Relaxed structures: TaNbN2

In TaNbN2, a fraction x of the Nb atoms was replaced by Cr. Every composition used one cell of 12 atoms with 3 of these sites, and the atoms and the lattice relaxed.

TaCrN2 (P-6), spin-polarized, relaxed in PBEsol (VASP):
{"group": "P-6", "cell": {"a": 4.993, "c": 5.603}, "sites": [["Cr", "1f", "2/3", "1/3", 0.5], ["Cr", "2g", 0, 0, 0.2507], ["N", "3j", 0.0598, 0.3241, 0], ["N", "3k", 0.0361, 0.3203, 0.5], ["Ta", "1e", "2/3", "1/3", 0], ["Ta", "2h", "1/3", "2/3", 0.253]]}
